Crystal record: La5NO2SeS3 (Cm)

This crystal was modelled from La5NO2S4 (C2/m) by replacing 25% of the S by Se in an ordered pattern.

We optimised the atoms and lattice with plane-wave r2SCAN in VASP, keeping the symmetry. We then ran the hybrid HSE06 (VASP) on the result.

Computing times, on virtual CPUs of a shared Intel Xeon server
Method | k-points | One run
r2SCAN (VASP) | 6×6×2 | 11 min on 16 CPUs
HSE06 (VASP) | 3×3×1 | 9.7 min on 16 CPUs
One run is the wall time to compute the 24-atom cell from scratch, at fixed geometry with those k-points, plus any analysis of its bands, orbitals and charges, which differs between methods.

The formation energy's elemental references include the S8 molecule.

data_La5NO2SeS3
_symmetry_space_group_name_H-M 'Cm'
_symmetry_Int_Tables_number 8
_cell_length_a 15.807
_cell_length_b 4.106
_cell_length_c 17.077
_cell_angle_alpha 90
_cell_angle_beta 101.23
_cell_angle_gamma 90
loop_
_atom_site_label
_atom_site_fract_x
_atom_site_fract_y
_atom_site_fract_z
N1 0.9276 0 0.5484
N2 0.0725 0 0.4504
O1 0.862 0 0.9049
O2 0.1376 0 0.0943
O3 0.5023 0 0.9158
O4 0.4962 0 0.0848
S1 0.8216 0 0.0958
S2 0.1786 0 0.9021
S3 0.7133 0 0.5933
S4 0.2884 0 0.4104
Se1 0.6592 0 0.2453
S5 0.3411 0 0.7573
Se2 0.5452 0 0.7172
S6 0.451 0 0.2817
La1 0.9823 0 0.8359
La2 0.016 0 0.1651
La3 0.9209 0 0.4073
La4 0.0783 0 0.5904
La5 0.7351 0 0.7968
La6 0.2708 0 0.2002
La7 0.6419 0 0.4178
La8 0.3594 0 0.5853
La9 0.6236 0 0.0238
La10 0.3754 0 0.9756

Property | r2SCAN | HSE06
Band gap (eV) | 1.69 | 2.27
Formation energy (eV/atom) | −2.816 | n/a
Volume per atom (Å³) | 22.65 | n/a

In r2SCAN the gap is indirect; the valence edge is mainly N p; the conduction edge is mainly La d.

At 0 K, the machine-learned potential SevenNet-0 finds no imaginary vibration in a supercell of 48 atoms. Its r2SCAN energy of mixing from La5NO2S4 and La5NO2Se4 in the C2/m structure is +7 meV/atom.